Relaxed structures from a DFT study of interstitial P in Si3N4 (P63/m)

They can include metastable forms and reference structures, such as a clean host or a free molecule. Learned potentials proposed many of the starting structures, and made any amorphous part.

A periodic cell (N96PSi72, charge +3), relaxed in r2SCAN:
169
Lattice="0 13.1731 0 11.4083 6.5866 0 -3.8028 6.5866 -11.6244" pbc="T T T"
N -2.433 8.554 -10.908
N 1.019 10.997 -10.9
N 3.804 10.983 -10.898
Si -2.209 11.662 -10.896
Si 5.395 11.655 -10.914
Si 2.418 12.018 -10.897
N -2.392 13.387 -10.898
N 5.219 13.381 -10.905
N 1.384 15.15 -10.9
Si -0.203 15.849 -10.899
Si 7.398 15.857 -10.902
N -2.776 17.591 -10.905
N 0.009 17.567 -10.911
N 4.826 17.589 -10.881
N 7.606 17.573 -10.902
Si 1.594 18.248 -10.882
Si -1.373 18.608 -10.906
Si 6.229 18.612 -10.881
N 1.413 19.969 -10.893
N 5.182 21.739 -10.89
Si 3.597 22.44 -10.888
N -1.406 6.386 -9.454
Si -1.59 8.112 -9.457
N 6.235 11.206 -9.461
Si 5.188 14.337 -9.461
N 6.587 15.356 -9.45
Si 7.819 23.676 -9.464
N 0 8.786 -9.446
N 2.789 8.758 -9.439
Si 0.207 10.503 -9.449
N -1.377 11.208 -9.445
N 2.397 12.968 -9.444
Si -2.415 14.335 -9.447
Si 2.212 14.69 -9.445
N -1.015 15.36 -9.446
N 3.803 15.369 -9.44
Si 4.016 17.085 -9.43
N 2.432 17.791 -9.44
N 6.193 19.563 -9.434
Si 1.381 20.919 -9.439
Si 6.019 21.287 -9.44
N 7.612 21.964 -9.431
Si -1.37 5.442 -8.011
N -2.431 8.558 -8.001
Si 3.593 9.253 -7.992
N 1.015 10.999 -7.992
N 3.798 10.974 -7.982
N 8.617 11.023 -7.989
Si -2.213 11.66 -7.997
Si 5.374 11.658 -8.042
Si 2.414 12.014 -8
N -2.391 13.388 -7.99
N 5.224 13.379 -8.001
N 1.375 15.14 -7.987
Si -0.205 15.854 -7.998
Si 7.4 15.86 -8.008
N 0.001 17.57 -7.985
N 4.825 17.579 -7.979
N 7.603 17.573 -7.986
Si 1.596 18.242 -7.992
Si 6.221 18.611 -7.988
N 1.399 19.963 -7.988
N 5.192 21.749 -7.981
Si -1.592 8.134 -6.556
Si 0.202 10.502 -6.55
Si 7.779 10.492 -6.599
N 6.209 11.205 -6.559
Si 5.204 14.348 -6.579
N -1.414 6.396 -6.543
Si 1.371 7.737 -6.543
N 2.786 8.738 -6.537
N -0.002 8.786 -6.534
N -1.384 11.192 -6.545
N 2.416 12.96 -6.536
Si 2.211 14.682 -6.544
N 3.811 15.349 -6.517
N 6.601 15.347 -6.54
N -1.037 15.387 -6.537
Si 4.017 17.08 -6.535
N 2.43 17.78 -6.536
N 6.193 19.565 -6.529
Si 9 20.913 -6.544
Si 6.014 21.281 -6.535
N 7.618 21.973 -6.498
Si 5.286 11.582 -5.17
N 0.011 4.375 -5.082
Si 1.616 5.065 -5.086
Si -1.251 5.49 -5.106
N 1.368 6.783 -5.082
N 5.195 8.6 -5.075
Si 3.571 9.218 -5.086
N 3.751 10.948 -5.071
N 0.997 11.001 -5.09
Si 2.373 12.022 -5.089
N 5.331 13.346 -5.069
N 1.365 15.122 -5.089
N 8.966 15.137 -5.083
Si -0.204 15.828 -5.093
Si 7.389 15.884 -5.095
N 4.826 17.571 -5.084
N 7.606 17.579 -5.084
Si 9.206 18.234 -5.093
Si 6.216 18.603 -5.088
N 9.04 19.96 -5.095
N 8.501 11.212 -5.029
P 7.492 12.71 -4.348
N 6.376 11.356 -3.691
N -1.064 2.23 -3.641
N 2.428 4.622 -3.63
N 6.173 6.363 -3.631
Si 1.384 7.735 -3.625
Si 5.982 8.062 -3.63
N 2.794 8.738 -3.626
N 7.602 8.708 -3.644
N 0.012 8.787 -3.634
Si 7.912 10.33 -3.551
Si 0.211 10.506 -3.631
N 2.42 12.967 -3.642
N 9.942 12.983 -3.633
Si 5.15 14.377 -3.6
Si 2.193 14.687 -3.634
Si 9.829 14.756 -3.621
N 6.586 15.343 -3.637
N 3.781 15.375 -3.647
Si 4.01 17.101 -3.63
N 10.027 17.773 -3.635
Si 9.019 20.862 -3.634
Si -0.212 2.682 -2.177
N 0.003 4.4 -2.195
Si 1.601 5.074 -2.172
Si 6.216 5.422 -2.171
N 1.39 6.793 -2.178
N 5.204 8.587 -2.186
Si 3.601 9.253 -2.177
N 1.033 10.997 -2.187
N 3.835 10.979 -2.222
N 8.633 11 -2.165
Si 2.427 12.019 -2.186
N 5.233 13.401 -2.179
N 1.359 15.133 -2.189
N 8.975 15.145 -2.176
Si 7.394 15.858 -2.163
N 4.82 17.572 -2.179
N 7.602 17.565 -2.185
Si 9.199 18.228 -2.179
N 9.035 19.955 -2.179
Si 5.38 11.697 -2.123
Si 10.054 12.027 -2.145
Si 4.008 3.915 -0.721
N 2.426 4.62 -0.726
N 6.193 6.382 -0.73
Si 1.384 7.748 -0.723
Si 8.997 7.74 -0.727
Si 6.02 8.103 -0.72
N 0.004 8.787 -0.732
N 2.793 8.766 -0.732
N 7.613 8.784 -0.74
N 10.382 8.781 -0.733
Si 0.218 10.502 -0.73
Si 7.823 10.491 -0.685
N 6.249 11.22 -0.728
N 2.412 12.966 -0.74
N 9.987 12.976 -0.718
Si 5.184 14.35 -0.7
Si 2.206 14.69 -0.731
Si 9.82 14.706 -0.713
N 3.797 15.369 -0.739
N 6.59 15.352 -0.72
N 10.038 17.783 -0.734

A periodic cell (N96PSi72, charge -2, atomic moments summing to 0.6 μB), relaxed in r2SCAN:
169
Lattice="0 13.1731 0 11.4083 6.5866 0 -3.8028 6.5866 -11.6244" pbc="T T T"
N -2.417 8.579 -10.886
N 1.029 11.005 -10.879
N 3.804 10.986 -10.898
Si -2.205 11.67 -10.896
Si 5.393 11.672 -10.904
Si 2.42 12.028 -10.891
N -2.406 13.394 -10.895
N 5.194 13.388 -10.884
N 1.368 15.156 -10.901
Si -0.215 15.86 -10.91
Si 7.391 15.855 -10.913
N -2.79 17.604 -10.91
N -0.013 17.58 -10.905
N 4.818 17.606 -10.895
N 7.612 17.575 -10.886
Si 1.587 18.243 -10.898
Si -1.39 18.634 -10.916
Si 6.23 18.612 -10.902
N 1.419 19.966 -10.885
N 5.183 21.737 -10.899
Si 3.599 22.442 -10.9
N -1.412 6.399 -9.453
N 6.227 11.214 -9.451
Si 2.21 14.708 -9.452
N -1.023 15.365 -9.459
N 7.605 21.974 -9.45
Si 7.814 23.69 -9.455
Si -1.593 8.125 -9.441
N 0.001 8.798 -9.425
N 2.787 8.774 -9.445
Si 0.211 10.514 -9.436
N -1.37 11.225 -9.436
N 2.391 12.983 -9.44
Si -2.424 14.345 -9.45
Si 5.187 14.342 -9.443
N 3.803 15.381 -9.448
N 6.592 15.357 -9.443
Si 4.015 17.097 -9.448
N 2.427 17.797 -9.445
N 6.2 19.567 -9.447
Si 1.381 20.929 -9.445
Si 6.016 21.291 -9.447
Si -1.38 5.449 -8.001
N -2.427 8.58 -7.991
Si 3.594 9.277 -7.992
N 1.016 11.017 -7.981
N 3.797 10.995 -7.996
Si -2.211 11.673 -7.987
Si 5.391 11.666 -7.998
Si 2.417 12.041 -7.981
N -2.397 13.396 -8.002
N 5.214 13.387 -7.995
N 1.376 15.157 -8.006
Si -0.21 15.858 -8.008
Si 7.393 15.861 -7.992
N 0 17.579 -8.012
N 4.826 17.59 -7.999
N 7.606 17.579 -7.989
Si 1.593 18.257 -7.995
Si 6.221 18.616 -7.994
N 1.404 19.983 -7.993
N 5.178 21.743 -7.995
N 8.621 24.194 -8.006
N -1.417 6.41 -6.559
Si 7.813 10.52 -6.55
N 6.225 11.209 -6.554
N -1.03 15.371 -6.568
N 3.815 15.376 -6.566
N 2.449 17.828 -6.555
N 7.598 21.977 -6.558
Si 1.379 7.763 -6.539
Si -1.594 8.129 -6.538
N -0.001 8.807 -6.535
N 2.789 8.772 -6.543
Si 0.21 10.524 -6.524
N -1.382 11.211 -6.534
N 2.392 12.991 -6.528
Si 5.188 14.331 -6.539
Si 2.213 14.73 -6.537
N 6.591 15.349 -6.544
Si 4.017 17.092 -6.541
N 6.173 19.559 -6.543
Si 8.974 20.929 -6.539
Si 6.014 21.287 -6.537
N 0.012 4.473 -5.155
Si 1.61 5.101 -5.095
Si -1.391 5.465 -5.097
N 1.419 6.825 -5.092
N 5.187 8.555 -5.083
Si 3.605 9.255 -5.085
N 1.026 11.014 -5.074
N 3.818 10.966 -5.105
N 8.599 11.054 -5.111
Si 5.408 11.653 -5.084
Si 2.453 12.026 -5.075
N 5.225 13.376 -5.097
N 8.971 15.141 -5.085
N 1.401 15.295 -5.144
Si 7.378 15.838 -5.076
Si -0.22 15.939 -5.132
N 4.813 17.571 -5.086
N 7.579 17.553 -5.093
Si 9.165 18.241 -5.086
Si 6.204 18.603 -5.084
N 8.919 19.952 -5.13
N -1.196 2.539 -3.73
N 3.742 15.348 -3.656
N 2.44 4.669 -3.646
N 6.156 6.37 -3.636
Si 1.382 7.746 -3.625
Si 6.053 8.101 -3.634
N 0.002 8.794 -3.632
N 2.793 8.761 -3.632
N 7.64 8.751 -3.641
Si 0.195 10.52 -3.626
Si 7.854 10.46 -3.641
N 6.246 11.185 -3.639
N 2.611 12.956 -3.636
N 10.003 12.975 -3.631
Si 5.117 14.328 -3.635
Si 2.033 14.652 -3.605
Si 9.819 14.698 -3.631
N 6.56 15.332 -3.633
Si 3.982 17.05 -3.634
N 9.957 17.704 -3.629
Si 9.123 20.868 -3.629
P -0.084 13.602 -3.2
Si -0.176 2.522 -2.211
N -0.007 4.355 -2.162
Si 1.575 5.02 -2.176
Si 6.209 5.431 -2.18
N 1.398 6.781 -2.181
N 5.185 8.553 -2.188
Si 3.604 9.259 -2.183
N 1.057 10.964 -2.179
N 3.821 10.969 -2.163
N 8.6 11.031 -2.175
Si 5.411 11.653 -2.189
Si 2.452 12.028 -2.188
Si 10.047 11.988 -2.184
N 5.228 13.378 -2.171
N 8.973 15.134 -2.18
Si 7.382 15.829 -2.188
N 7.572 17.54 -2.171
N 4.813 17.569 -2.184
Si 9.148 18.248 -2.174
N 8.761 6.77 -2.125
N 1.589 15.479 -2.086
Si 4.023 3.928 -0.718
N 2.462 4.674 -0.704
N 6.15 6.381 -0.717
Si 1.377 7.737 -0.738
Si 8.948 7.748 -0.723
Si 6.006 8.11 -0.731
N -0.002 8.789 -0.728
N 2.786 8.757 -0.733
N 7.583 8.806 -0.701
N 10.35 8.776 -0.703
Si 0.206 10.507 -0.739
Si 7.814 10.515 -0.729
N 6.227 11.215 -0.72
N 2.395 13.004 -0.741
N 10.006 12.967 -0.73
Si 5.211 14.323 -0.719
Si 9.816 14.688 -0.733
Si 2.265 14.758 -0.713
N 6.612 15.332 -0.719
N 3.867 15.382 -0.662
N 10.027 17.801 -0.734

A periodic cell (N96PSi72, atomic moments summing to 0.5 μB), relaxed in r2SCAN:
169
Lattice="0 13.1731 0 11.4083 6.5866 0 -3.8028 6.5866 -11.6244" pbc="T T T"
N -2.417 8.564 -10.874
N 1.023 11.008 -10.888
N 3.807 10.985 -10.899
Si -2.206 11.669 -10.893
Si 5.398 11.66 -10.901
Si 2.424 12.022 -10.895
N -2.404 13.392 -10.898
N 5.218 13.385 -10.899
N 1.378 15.15 -10.907
Si 7.406 15.85 -10.884
Si -0.206 15.858 -10.904
N -2.783 17.6 -10.905
N 0.002 17.575 -10.897
N 4.829 17.586 -10.899
N 7.61 17.569 -10.903
Si 1.597 18.247 -10.896
Si -1.379 18.622 -10.902
Si 6.227 18.612 -10.897
N 1.417 19.969 -10.889
N 5.182 21.743 -10.896
Si 3.596 22.442 -10.896
Si 2.215 14.697 -9.458
N -1.016 15.356 -9.453
N 3.806 15.374 -9.457
Si 7.82 23.683 -9.451
N -1.404 6.39 -9.442
Si -1.586 8.115 -9.427
N 0.004 8.793 -9.43
N 2.788 8.771 -9.443
Si 0.214 10.51 -9.437
N -1.369 11.219 -9.44
N 6.235 11.211 -9.449
N 2.399 12.974 -9.446
Si -2.422 14.339 -9.448
Si 5.188 14.335 -9.446
N 6.59 15.355 -9.44
Si 4.016 17.09 -9.447
N 2.432 17.796 -9.443
N 6.198 19.563 -9.446
Si 1.385 20.925 -9.443
Si 6.017 21.289 -9.446
N 7.609 21.967 -9.446
Si -1.377 5.438 -7.993
N -2.424 8.57 -7.982
Si 3.595 9.271 -7.992
N 1.02 11.013 -7.983
N 3.805 10.987 -7.991
Si -2.208 11.663 -7.989
Si 5.399 11.66 -7.995
Si 2.424 12.032 -7.987
N -2.394 13.388 -7.997
N 5.218 13.382 -7.999
N 1.381 15.145 -8.01
Si -0.203 15.847 -8.006
Si 7.399 15.856 -7.988
N 0.004 17.566 -7.985
N 4.824 17.591 -7.997
N 7.608 17.573 -7.991
Si 1.596 18.253 -7.993
Si 6.223 18.61 -7.994
N 1.404 19.976 -7.992
N 5.179 21.737 -7.994
N 8.631 24.175 -7.996
Si 2.241 14.717 -6.561
N 3.827 15.38 -6.567
N -1.417 6.394 -6.543
Si 1.379 7.754 -6.54
Si -1.594 8.12 -6.53
N -0.001 8.798 -6.53
N 2.788 8.763 -6.542
Si 0.214 10.516 -6.528
Si 7.818 10.503 -6.546
N -1.374 11.22 -6.53
N 6.243 11.216 -6.543
N 2.399 12.982 -6.53
Si 5.195 14.33 -6.546
N 6.593 15.348 -6.542
N -1.026 15.35 -6.547
Si 4.015 17.096 -6.542
N 2.437 17.819 -6.544
N 6.178 19.553 -6.541
Si 8.966 20.916 -6.545
Si 6.01 21.277 -6.543
N 7.598 21.963 -6.545
N 1.443 15.308 -5.162
Si -0.169 15.914 -5.162
N -0.009 4.435 -5.08
Si 1.605 5.089 -5.086
Si -1.397 5.461 -5.085
N 1.408 6.809 -5.087
N 5.183 8.548 -5.087
Si 3.601 9.252 -5.09
N 1.037 11.005 -5.074
N 3.832 10.957 -5.107
N 8.636 10.987 -5.086
Si 5.407 11.665 -5.09
Si 2.472 12.011 -5.085
N 5.218 13.383 -5.095
N 8.968 15.146 -5.083
Si 7.374 15.837 -5.077
N 4.807 17.577 -5.079
N 7.58 17.552 -5.09
Si 9.168 18.216 -5.084
Si 6.206 18.599 -5.087
N 8.903 19.95 -5.106
P 0.03 13.593 -3.688
N 2.43 4.653 -3.632
N 6.188 6.378 -3.633
Si 1.386 7.751 -3.632
Si 6.01 8.1 -3.635
N 0.001 8.782 -3.63
N 2.794 8.763 -3.633
N 7.605 8.794 -3.634
Si 0.206 10.493 -3.633
Si 7.813 10.511 -3.634
N 6.239 11.214 -3.632
N 2.61 12.935 -3.633
N 9.977 12.986 -3.632
Si 5.124 14.328 -3.631
Si 2.076 14.641 -3.614
Si 9.808 14.714 -3.63
N -0.921 15.246 -3.636
N 6.554 15.341 -3.63
N 3.736 15.35 -3.63
Si 3.986 17.055 -3.632
N 9.97 17.68 -3.634
Si 8.922 20.871 -3.642
N -0.01 4.436 -2.185
Si 1.605 5.086 -2.175
Si 6.205 5.425 -2.181
N 1.408 6.808 -2.178
N 5.184 8.548 -2.183
Si 3.602 9.252 -2.178
N 1.029 11.018 -2.191
N 3.829 10.958 -2.157
N 8.637 10.986 -2.184
Si 5.406 11.664 -2.175
Si 2.47 12.014 -2.179
Si 10.012 12.048 -2.179
N 5.218 13.383 -2.167
N 8.969 15.147 -2.176
Si 7.376 15.837 -2.184
N 4.807 17.578 -2.184
N 7.58 17.554 -2.175
Si 9.171 18.209 -2.184
N 8.954 19.95 -2.176
Si -0.158 2.738 -2.107
N 1.465 15.345 -2.087
Si 4.017 3.926 -0.719
N 2.443 4.655 -0.716
N 6.187 6.379 -0.728
Si 8.98 7.741 -0.727
Si 1.378 7.755 -0.726
Si 6.016 8.102 -0.73
N -0.001 8.799 -0.732
N 2.787 8.765 -0.727
N 7.606 8.784 -0.731
N 10.393 8.761 -0.721
Si 0.212 10.516 -0.735
Si 7.821 10.5 -0.725
N 6.244 11.212 -0.723
N 2.396 12.989 -0.734
N 9.991 12.982 -0.722
Si 5.198 14.33 -0.717
Si 2.245 14.729 -0.698
Si 9.813 14.708 -0.727
N 6.596 15.347 -0.719
N 3.834 15.383 -0.692
N 10.03 17.798 -0.735

A periodic cell (N96PSi72, charge +2, atomic moments summing to 0.6 μB), relaxed in r2SCAN:
169
Lattice="0 13.1731 0 11.4083 6.5866 0 -3.8028 6.5866 -11.6244" pbc="T T T"
Si 1.506 18.092 -10.982
N -2.436 8.536 -10.903
N 1.021 10.993 -10.895
N 3.804 11.015 -10.896
Si -2.197 11.655 -10.902
Si 5.408 11.663 -10.901
Si 2.408 12.031 -10.901
N -2.398 13.375 -10.898
N 5.228 13.381 -10.901
N 1.389 15.186 -10.893
Si -0.236 15.799 -10.901
Si 7.396 15.84 -10.905
N -0.058 17.532 -10.894
N 4.867 17.548 -10.903
N -2.808 17.585 -10.899
N 7.628 17.552 -10.9
Si -1.43 18.605 -10.898
Si 6.279 18.606 -10.906
N 5.167 21.749 -10.89
Si 3.597 22.498 -10.902
N 1.576 19.927 -10.826
P 3.351 19.566 -10.161
N -1.387 6.383 -9.454
N -0.044 8.806 -9.451
N 2.541 17.94 -9.521
N 6.205 19.56 -9.454
Si -1.627 8.102 -9.442
N 2.747 8.814 -9.449
Si 0.201 10.53 -9.442
N -1.376 11.218 -9.442
N 6.228 11.203 -9.444
N 2.369 12.962 -9.443
Si -2.424 14.317 -9.44
Si 5.203 14.302 -9.443
Si 2.198 14.672 -9.442
N -1.013 15.329 -9.438
N 3.797 15.332 -9.445
N 6.573 15.364 -9.447
Si 4.133 16.982 -9.443
Si 1.315 20.992 -9.369
Si 6.027 21.298 -9.442
N 7.614 21.958 -9.445
Si 7.81 23.673 -9.44
Si -1.378 5.433 -7.996
N -2.441 8.544 -7.988
Si 3.597 9.28 -7.973
N 1.016 10.994 -7.989
N 3.801 10.988 -7.993
Si -2.211 11.66 -7.986
Si 5.399 11.654 -7.99
Si 2.413 12.019 -7.984
N -2.4 13.38 -7.987
N 5.219 13.376 -7.988
N 1.394 15.173 -7.998
Si -0.206 15.841 -7.989
Si 7.391 15.85 -7.988
N 0.024 17.566 -8.03
N 4.834 17.583 -8
N 7.609 17.563 -7.996
Si 1.578 18.275 -7.953
Si 6.246 18.614 -7.989
N 1.394 19.99 -7.974
N 5.167 21.724 -7.998
N 8.635 24.171 -7.997
N -1.395 6.377 -6.546
Si 1.38 7.761 -6.5
Si -1.594 8.102 -6.535
N -0.004 8.786 -6.541
N 2.784 8.768 -6.533
Si 0.204 10.505 -6.532
Si 7.82 10.499 -6.542
N -1.377 11.205 -6.539
N 6.235 11.203 -6.544
N 2.389 12.972 -6.538
Si 5.189 14.33 -6.536
Si 2.218 14.694 -6.536
N -1.011 15.352 -6.541
N 3.808 15.373 -6.545
N 6.585 15.355 -6.538
Si 4.027 17.084 -6.531
N 2.445 17.806 -6.549
N 6.192 19.556 -6.542
Si 8.989 20.918 -6.536
Si 6.013 21.282 -6.536
N 7.605 21.957 -6.546
N 0.01 4.391 -5.099
Si 1.598 5.068 -5.077
Si -1.374 5.43 -5.088
N 1.415 6.791 -5.075
N 5.18 8.559 -5.085
Si 3.598 9.265 -5.078
N 1.018 10.999 -5.085
N 3.805 10.981 -5.086
N 8.632 10.998 -5.093
Si 5.397 11.654 -5.096
Si 2.42 12.017 -5.085
N 5.216 13.379 -5.087
N 1.386 15.147 -5.086
N 8.979 15.137 -5.086
Si -0.202 15.847 -5.084
Si 7.399 15.85 -5.086
N 4.826 17.584 -5.084
N 7.607 17.566 -5.086
Si 9.197 18.245 -5.085
Si 6.229 18.607 -5.084
N 9.019 19.97 -5.086
N -1.01 2.175 -3.633
N 2.436 4.612 -3.632
N 6.191 6.381 -3.631
Si 1.383 7.742 -3.623
Si 6.019 8.106 -3.635
N 0.004 8.782 -3.63
N 2.787 8.761 -3.63
N 7.61 8.782 -3.631
Si 0.208 10.5 -3.633
Si 7.825 10.496 -3.645
N 6.24 11.201 -3.649
N 2.4 12.963 -3.629
N 10.005 12.967 -3.636
Si 5.192 14.328 -3.638
Si 2.217 14.687 -3.633
Si 9.821 14.691 -3.635
N 6.591 15.348 -3.632
N 3.809 15.362 -3.623
Si 4.02 17.079 -3.631
N 10.033 17.79 -3.634
Si 8.994 20.917 -3.635
Si -0.202 2.672 -2.182
N 0.004 4.389 -2.178
Si 1.597 5.061 -2.179
Si 6.22 5.432 -2.181
N 1.409 6.785 -2.177
N 5.184 8.563 -2.179
Si 3.596 9.254 -2.183
N 1.019 10.997 -2.177
N 3.809 10.974 -2.172
N 8.628 11.001 -2.186
Si 5.397 11.642 -2.214
Si 2.422 12.01 -2.183
Si 10.035 12.02 -2.186
N 5.236 13.371 -2.17
N 1.385 15.138 -2.176
N 8.982 15.141 -2.18
Si 7.409 15.855 -2.193
N 4.827 17.569 -2.175
N 7.605 17.568 -2.173
Si 9.198 18.243 -2.185
N 9.019 19.966 -2.182
Si 5.221 14.354 -0.758
Si 4.021 3.905 -0.723
N 2.437 4.601 -0.726
N 6.179 6.386 -0.726
Si 1.372 7.731 -0.729
Si 8.998 7.735 -0.734
Si 6.016 8.106 -0.733
N 2.783 8.743 -0.733
N -0.002 8.779 -0.721
N 7.611 8.772 -0.721
N 10.39 8.766 -0.731
Si 0.199 10.495 -0.735
Si 7.841 10.471 -0.75
N 6.23 11.168 -0.749
N 2.423 12.959 -0.72
N 9.993 12.968 -0.723
Si 2.213 14.682 -0.728
Si 9.814 14.697 -0.728
N 3.821 15.341 -0.69
N 6.61 15.355 -0.718
N 10.028 17.788 -0.73

A periodic cell (N96PSi72, charge +2, atomic moments summing to 0.6 μB), relaxed in r2SCAN:
169
Lattice="0 13.1731 0 11.4083 6.5866 0 -3.8028 6.5866 -11.6244" pbc="T T T"
N -2.477 8.528 -10.91
N 1.02 11 -10.896
N 3.802 10.966 -10.895
Si 5.407 11.589 -10.876
Si -2.165 11.678 -10.892
Si 2.424 12.011 -10.892
N 5.287 13.325 -10.873
N -2.382 13.389 -10.891
N 1.401 15.165 -10.9
Si -0.197 15.848 -10.898
N 4.954 17.532 -10.858
N -2.774 17.587 -10.89
N 0.019 17.565 -10.92
N 7.652 17.581 -10.899
Si 1.585 18.273 -10.897
Si -1.374 18.605 -10.897
Si 6.314 18.653 -10.855
N 1.39 19.99 -10.899
N 5.173 21.729 -10.892
Si 3.576 22.425 -10.895
Si 7.405 15.89 -10.843
N -0.019 8.788 -9.455
N 3.822 15.364 -9.469
N 2.459 17.817 -9.47
N -1.406 6.379 -9.445
Si -1.605 8.099 -9.441
N 2.779 8.764 -9.438
Si 0.215 10.501 -9.44
N -1.364 11.213 -9.439
N 6.239 11.171 -9.424
N 2.405 12.969 -9.448
Si -2.406 14.337 -9.437
Si 5.199 14.314 -9.431
Si 2.223 14.691 -9.444
N -1.002 15.355 -9.447
N 6.585 15.357 -9.433
Si 4.026 17.08 -9.438
N 6.205 19.574 -9.421
Si 1.37 20.93 -9.437
Si 6.02 21.301 -9.429
N 7.618 21.956 -9.439
Si 7.835 23.668 -9.43
Si -1.37 5.434 -7.987
N -2.435 8.554 -7.99
Si 3.593 9.264 -7.986
N 1.023 10.997 -7.99
N 3.805 10.981 -7.987
Si 5.398 11.647 -7.984
Si -2.207 11.66 -7.988
Si 2.423 12.019 -7.99
N -2.384 13.385 -7.99
N 5.222 13.376 -7.987
N 1.387 15.15 -7.997
Si -0.198 15.855 -7.995
Si 7.397 15.855 -7.972
N 0.016 17.57 -8.004
N 4.822 17.589 -7.987
N 7.607 17.57 -7.993
Si 1.605 18.254 -8
Si 6.225 18.61 -7.973
N 1.408 19.974 -7.993
N 5.182 21.739 -7.98
N 8.637 24.171 -7.976
N -1.413 6.383 -6.533
Si 1.384 7.748 -6.538
Si -1.594 8.11 -6.536
N -0.002 8.782 -6.539
N 2.791 8.761 -6.532
Si 0.211 10.498 -6.54
Si 7.822 10.503 -6.525
N -1.373 11.203 -6.541
N 6.241 11.21 -6.531
N 2.391 12.97 -6.538
Si 5.181 14.334 -6.538
Si 2.21 14.693 -6.54
N -1.018 15.362 -6.543
N 3.8 15.373 -6.542
N 6.582 15.354 -6.531
Si 4.013 17.089 -6.535
N 2.431 17.796 -6.544
N 6.199 19.56 -6.526
Si 8.994 20.92 -6.54
Si 6.019 21.285 -6.528
N 7.613 21.961 -6.516
N -0.004 4.403 -5.078
Si 1.592 5.078 -5.096
Si -1.382 5.442 -5.083
N 1.404 6.797 -5.086
N 5.192 8.568 -5.071
Si 3.599 9.262 -5.083
N 1.021 10.995 -5.087
N 3.804 10.982 -5.077
Si 5.388 11.666 -5.1
Si 2.417 12.018 -5.088
N 5.197 13.386 -5.086
N 1.361 15.145 -5.086
N 8.975 15.143 -5.08
Si 7.389 15.848 -5.078
Si -0.212 15.864 -5.101
N 4.821 17.591 -5.083
N 7.601 17.566 -5.08
Si 9.195 18.231 -5.092
Si 6.224 18.609 -5.078
N 9.029 19.966 -5.085
N 8.617 11.011 -5.047
N -1.045 2.217 -3.634
N 2.429 4.629 -3.64
N 6.211 6.39 -3.621
Si 1.385 7.744 -3.638
Si 6.016 8.109 -3.621
N 2.795 8.746 -3.632
N 0.004 8.78 -3.628
N 7.624 8.791 -3.572
Si 0.214 10.493 -3.64
Si 7.78 10.501 -3.627
N 6.214 11.219 -3.623
N 2.374 12.97 -3.634
N 10.003 12.987 -3.625
Si 5.151 14.35 -3.646
Si 2.189 14.688 -3.637
Si 9.814 14.723 -3.629
N 6.573 15.342 -3.625
N 3.77 15.386 -3.633
Si 4.01 17.096 -3.637
N 10.029 17.752 -3.649
Si 8.998 20.903 -3.64
Si -0.204 2.699 -2.22
N 0.034 4.393 -2.177
Si 1.636 5.088 -2.183
Si 6.225 5.427 -2.178
N 1.398 6.798 -2.178
N 5.195 8.581 -2.166
Si 3.587 9.242 -2.179
N 0.997 11.007 -2.18
N 3.747 10.961 -2.189
Si 5.282 11.669 -2.23
Si 2.384 12.027 -2.182
Si 10.178 12.108 -2.178
N 5.106 13.399 -2.196
N 1.323 15.112 -2.163
N 8.981 15.155 -2.164
Si 7.378 15.843 -2.174
N 4.82 17.589 -2.182
N 7.601 17.556 -2.177
Si 9.209 18.172 -2.191
N 9.09 19.911 -2.204
N 8.616 11.103 -2.056
P 7.506 12.44 -1.194
N 6.231 11.35 -0.792
Si 4.018 3.927 -0.726
N 2.443 4.639 -0.728
N 6.212 6.378 -0.724
Si 8.973 7.554 -0.726
Si 1.391 7.747 -0.719
Si 6.008 8.099 -0.721
N 2.8 8.75 -0.722
N 7.655 8.662 -0.719
N 0.022 8.795 -0.719
N 10.189 8.958 -0.728
Si 0.222 10.505 -0.718
N 2.384 12.969 -0.725
N 10.099 13.002 -0.707
Si 5.125 14.352 -0.73
Si 2.191 14.685 -0.723
Si 9.839 14.741 -0.712
N 3.76 15.392 -0.726
N 6.55 15.352 -0.727
N 10.029 17.753 -0.72
Si 8.612 10.019 -0.647
